Relaxed structures: YPt6Ga

One point defect at a time was put into YPt6Ga: Ga-on-Y antisite; Pt vacancy (next to 8 Pt and 4 Y); Pt vacancy (next to 2 Ga, 8 Pt and 2 Y). The perfect cell has 32 atoms. Its lattice was held, and the atoms relaxed.

A neutral Ga-on-Y antisite in YPt6Ga (P4/mmm), 32-atom cell, relaxed in r2SCAN:
{"group": "I4/mmm", "cell": {"a": 8.073, "c": 15.793}, "sites": [["Ga", "2a", 0, 0, 0], ["Ga", "4d", 0, 0.5, 0.25], ["Ga", "4e", 0, 0, 0.2532], ["Pt", "8f", 0.25, 0.25, 0.25], ["Pt", "8h", 0.2401, 0.2401, 0], ["Pt", "16n", 0, 0.2452, 0.131], ["Pt", "16n", 0, 0.2519, 0.368], ["Y", "2b", 0, 0, 0.5], ["Y", "4c", 0, 0.5, 0]]}

A neutral Ga-on-Y antisite in YPt6Ga (P4/mmm), 32-atom cell, relaxed in PBEsol:
{"group": "I4/mmm", "cell": {"a": 8.013, "c": 15.722}, "sites": [["Ga", "2a", 0, 0, 0], ["Ga", "4d", 0, 0.5, 0.25], ["Ga", "4e", 0, 0, 0.2528], ["Pt", "8f", 0.25, 0.25, 0.25], ["Pt", "8h", 0.2415, 0.2415, 0], ["Pt", "16n", 0, 0.2456, 0.1304], ["Pt", "16n", 0, 0.2517, 0.3688], ["Y", "2b", 0, 0, 0.5], ["Y", "4c", 0, 0.5, 0]]}

A neutral Pt vacancy (next to 8 Pt and 4 Y) in YPt6Ga (P4/mmm), 32-atom cell, relaxed in r2SCAN:
{"group": "I4/mmm", "cell": {"a": 8.073, "c": 15.793}, "sites": [["Ga", "8f", 0.25, 0.25, 0.25], ["Pt", "2b", 0, 0, 0.5], ["Pt", "4c", 0, 0.5, 0], ["Pt", "4d", 0, 0.5, 0.25], ["Pt", "4e", 0, 0, 0.2539], ["Pt", "16n", 0, 0.2467, 0.1359], ["Pt", "16n", 0, 0.2514, 0.3702], ["Y", "8h", 0.2402, 0.2402, 0]]}

A neutral Pt vacancy (next to 8 Pt and 4 Y) in YPt6Ga (P4/mmm), 32-atom cell, relaxed in PBEsol:
{"group": "I4/mmm", "cell": {"a": 8.013, "c": 15.722}, "sites": [["Ga", "8f", 0.25, 0.25, 0.25], ["Pt", "2a", 0, 0, 0], ["Pt", "4c", 0, 0.5, 0], ["Pt", "4d", 0, 0.5, 0.25], ["Pt", "4e", 0, 0, 0.2462], ["Pt", "16n", 0, 0.247, 0.3646], ["Pt", "16n", 0, 0.2513, 0.1291], ["Y", "8h", 0.2397, 0.2397, 0.5]]}

A neutral Pt vacancy (next to 2 Ga, 8 Pt and 2 Y) in YPt6Ga (P4/mmm), 32-atom cell, relaxed in r2SCAN:
{"group": "Imm2", "cell": {"a": 8.073, "b": 8.073, "c": 15.793}, "sites": [["Ga", "4c", 0.2307, 0, 0.4917], ["Ga", "4c", 0.2499, 0.5, 0.5028], ["Pt", "2a", 0, 0, 0.125], ["Pt", "2a", 0, 0, 0.6196], ["Pt", "2a", 0, 0, 0.875], ["Pt", "2b", 0, 0.5, 0.1035], ["Pt", "2b", 0, 0.5, 0.386], ["Pt", "2b", 0, 0.5, 0.6215], ["Pt", "2b", 0, 0.5, 0.89], ["Pt", "4d", 0, 0.2312, 0.9993], ["Pt", "4d", 0, 0.2362, 0.4973], ["Pt", "4d", 0, 0.2507, 0.7506], ["Pt", "4d", 0, 0.2518, 0.2516], ["Pt", "8e", 0.2491, 0.2548, 0.3838], ["Pt", "8e", 0.25, 0.2461, 0.1167], ["Y", "4c", 0.2448, 0, 0.2577], ["Y", "4c", 0.2457, 0.5, 0.2467]]}

A neutral Pt vacancy (next to 2 Ga, 8 Pt and 2 Y) in YPt6Ga (P4/mmm), 32-atom cell, relaxed in PBEsol:
{"group": "Imm2", "cell": {"a": 8.013, "b": 8.013, "c": 15.722}, "sites": [["Ga", "4c", 0.2323, 0, 0.4922], ["Ga", "4c", 0.2494, 0.5, 0.5024], ["Pt", "2a", 0, 0, 0.124], ["Pt", "2a", 0, 0, 0.6192], ["Pt", "2a", 0, 0, 0.876], ["Pt", "2b", 0, 0.5, 0.1067], ["Pt", "2b", 0, 0.5, 0.3841], ["Pt", "2b", 0, 0.5, 0.6223], ["Pt", "2b", 0, 0.5, 0.8877], ["Pt", "4d", 0, 0.2353, 0.9993], ["Pt", "4d", 0, 0.2399, 0.4976], ["Pt", "4d", 0, 0.2522, 0.7507], ["Pt", "4d", 0, 0.2536, 0.2508], ["Pt", "8e", 0.249, 0.2546, 0.383], ["Pt", "8e", 0.25, 0.2465, 0.1176], ["Y", "4c", 0.2427, 0, 0.2574], ["Y", "4c", 0.2479, 0.5, 0.2472]]}
